Relaxed structures from a DFT study of O on As's site in InAs (F-43m)

They can include metastable forms and reference structures, such as a clean host or a free molecule. Learned potentials proposed many of the starting structures, and made any amorphous part.

A periodic cell (As26In27O, net moment 1 μB), relaxed in DD-RSH-CAM:
54
Lattice="9.1235 0 -9.1235 0 9.1235 -9.1235 9.1235 9.1235 0" pbc="T T T"
In 9.304 9.295 -18.069
In 11.98 11.957 -18.072
As 13.629 13.633 -16.763
O 10.64 10.603 -16.735
As 16.776 16.78 -16.729
In 11.975 9.299 -15.4
In 9.298 11.963 -15.388
In 9.119 6.086 -15.202
In 6.083 9.124 -15.198
In 15.189 12.177 -15.217
In 12.163 15.183 -15.212
As 10.645 7.658 -13.741
As 13.628 10.637 -13.748
As 7.644 10.657 -13.733
As 10.613 13.636 -13.742
As 16.723 13.678 -13.689
As 13.679 16.713 -13.694
In 9.13 3.056 -12.151
In 6.085 6.085 -12.168
In 12.165 6.097 -12.175
In 3.054 9.123 -12.164
In 9.113 9.124 -12.171
In 15.204 9.142 -12.17
In 12.16 12.177 -12.187
As 10.643 10.646 -10.656
As 13.687 13.68 -10.652
As 10.675 4.513 -10.596
As 7.609 7.592 -10.642
As 13.683 7.617 -10.648
As 16.78 10.64 -10.594
As 4.518 10.656 -10.604
As 7.605 13.69 -10.646
As 10.644 16.779 -10.597
In 6.099 3.055 -9.122
In 3.05 6.086 -9.132
In 9.13 6.063 -9.125
In 15.21 6.097 -9.127
In 6.083 9.126 -9.137
In 12.159 9.136 -9.12
In 9.128 12.164 -9.126
As 7.656 4.513 -7.579
As 10.645 7.6 -7.607
As 4.511 7.66 -7.607
As 7.599 10.647 -7.608
As 13.693 10.648 -7.607
As 10.643 13.691 -7.608
In 6.077 6.097 -6.09
In 9.133 9.136 -6.092
In 12.159 12.161 -6.091
As 4.556 4.565 -4.574
As 7.602 7.617 -4.569
As 10.645 10.647 -4.557
In 6.079 3.051 -3.046
In 9.123 6.099 -3.04

A periodic cell (As26In27O, charge -1), relaxed in DD-RSH-CAM:
54
Lattice="9.1235 0 -9.1235 0 9.1235 -9.1235 9.1235 9.1235 0" pbc="T T T"
In 9.312 9.296 -18.056
In 11.948 11.903 -18.058
O 10.618 10.573 -16.751
As 13.614 13.621 -16.799
As 16.766 16.775 -16.739
In 11.942 9.304 -15.431
In 9.312 11.906 -15.424
In 9.108 6.093 -15.194
In 6.087 9.12 -15.19
In 15.159 12.175 -15.225
In 12.155 15.153 -15.222
As 13.618 10.611 -13.757
As 10.575 13.624 -13.76
As 10.649 7.657 -13.738
As 7.637 10.666 -13.729
As 16.714 13.661 -13.692
As 13.666 16.699 -13.705
In 12.143 6.096 -12.178
In 3.058 9.119 -12.159
In 9.104 9.122 -12.177
In 15.197 9.156 -12.175
In 12.149 12.177 -12.217
In 15.203 15.2 -12.17
In 9.126 3.056 -12.132
As 13.683 7.609 -10.655
As 10.641 10.647 -10.659
As 7.602 13.696 -10.651
As 13.679 13.662 -10.658
As 10.695 4.505 -10.589
As 7.612 7.58 -10.639
As 16.773 10.616 -10.597
As 4.522 10.666 -10.611
As 10.63 16.776 -10.604
In 6.114 3.056 -9.122
In 9.127 6.037 -9.121
In 3.054 6.095 -9.142
In 15.209 6.096 -9.115
In 6.074 9.123 -9.146
In 12.16 9.13 -9.126
In 9.124 12.17 -9.128
As 7.658 4.504 -7.554
As 10.641 7.594 -7.609
As 4.511 7.659 -7.602
As 7.594 10.647 -7.61
As 13.692 10.646 -7.607
As 10.642 13.699 -7.608
In 6.069 6.097 -6.105
In 9.126 9.129 -6.089
In 12.158 12.164 -6.089
As 4.554 4.571 -4.571
As 7.594 7.611 -4.566
As 10.642 10.646 -4.554
In 6.078 3.044 -3.048
In 9.137 6.098 -3.044

A periodic cell (As26In27O, charge -3), relaxed in DD-RSH-CAM:
54
Lattice="9.1235 0 -9.1235 0 9.1235 -9.1235 9.1235 9.1235 0" pbc="T T T"
In 15.214 15.219 -18.187
In 9.376 9.769 -17.805
As 13.629 13.592 -16.753
As 16.808 16.806 -16.794
In 11.732 9.782 -15.43
In 9.32 11.564 -15.396
In 9.088 6.14 -15.184
In 15.186 12.143 -15.167
In 12.071 15.065 -15.179
In 15.192 18.147 -15.206
As 10.7 7.689 -13.78
As 7.576 10.556 -13.671
As 13.627 10.612 -13.707
As 10.461 13.557 -13.75
As 16.718 13.689 -13.681
As 13.615 16.633 -13.704
In 12.111 6.101 -12.183
In 9.113 9.029 -12.159
In 15.223 9.166 -12.181
In 12.138 12.207 -12.216
In 18.202 12.137 -12.15
In 15.164 15.171 -12.132
In 9.216 15.273 -12.119
In 12.125 18.175 -12.128
As 4.706 10.575 -10.79
As 13.691 7.588 -10.652
As 10.627 10.63 -10.664
As 10.677 4.462 -10.602
As 7.616 7.506 -10.585
As 16.751 10.601 -10.593
As 7.618 13.727 -10.642
As 13.619 13.693 -10.586
As 10.513 16.908 -10.492
In 3.143 11.941 -9.213
In 6.131 3.077 -9.116
In 3.03 6.237 -9.105
In 6.048 9.05 -9.089
In 12.165 9.12 -9.129
In 9.132 12.178 -9.121
In 9.105 5.942 -9.047
O 2.402 10.192 -8.433
As 10.641 7.564 -7.606
As 7.597 10.635 -7.611
As 13.701 10.632 -7.597
As 10.64 13.729 -7.6
As 4.423 7.78 -7.469
As 7.675 4.425 -7.444
In 6.051 6.135 -6.175
In 9.109 9.098 -6.072
In 12.161 12.174 -6.094
As 4.561 4.597 -4.582
As 10.648 10.633 -4.56
As 7.591 7.568 -4.549
In 6.158 3.092 -3.114

A periodic cell (As26In27O, charge -2, net moment 1 μB), relaxed in DD-RSH-CAM:
54
Lattice="9.1235 0 -9.1235 0 9.1235 -9.1235 9.1235 9.1235 0" pbc="T T T"
In 15.218 15.219 -18.232
In 11.986 12.135 -18.081
In 9.557 9.312 -17.824
As 16.762 16.756 -16.755
O 10.651 11.176 -16.731
As 13.671 13.655 -16.729
In 11.707 9.341 -15.67
In 9.3 12.134 -15.395
In 15.125 12.08 -15.173
In 12.181 15.198 -15.198
In 18.2 15.208 -15.172
In 15.234 18.226 -15.216
As 13.533 10.449 -13.849
As 7.674 10.679 -13.773
As 10.661 7.642 -13.749
As 16.71 13.594 -13.686
As 10.651 13.655 -13.708
As 13.703 16.724 -13.677
In 12.207 12.08 -12.256
In 12.132 6.099 -12.197
In 9.119 9.1 -12.211
In 15.204 9.187 -12.175
In 6.079 12.129 -12.177
In 15.204 15.143 -12.174
In 9.15 15.219 -12.16
In 18.202 12.085 -12.1
In 12.164 18.224 -12.144
As 7.581 7.6 -10.675
As 13.69 7.592 -10.667
As 10.635 10.635 -10.669
As 13.692 13.592 -10.67
As 7.594 13.681 -10.662
As 10.633 4.534 -10.644
As 4.485 10.678 -10.581
As 10.627 16.754 -10.616
As 16.868 10.459 -10.51
In 9.104 6.077 -9.152
In 15.278 12.085 -9.177
In 12.208 15.207 -9.177
In 6.046 9.101 -9.135
In 12.168 9.117 -9.142
In 9.129 12.173 -9.129
As 7.613 4.534 -7.622
As 4.507 7.644 -7.593
As 10.642 7.589 -7.614
As 7.589 10.636 -7.621
As 13.692 10.636 -7.61
As 10.64 13.715 -7.614
In 6.06 6.1 -6.122
In 9.115 9.118 -6.087
In 12.155 12.175 -6.101
As 4.565 4.559 -4.568
As 7.591 7.593 -4.564
As 10.647 10.636 -4.563
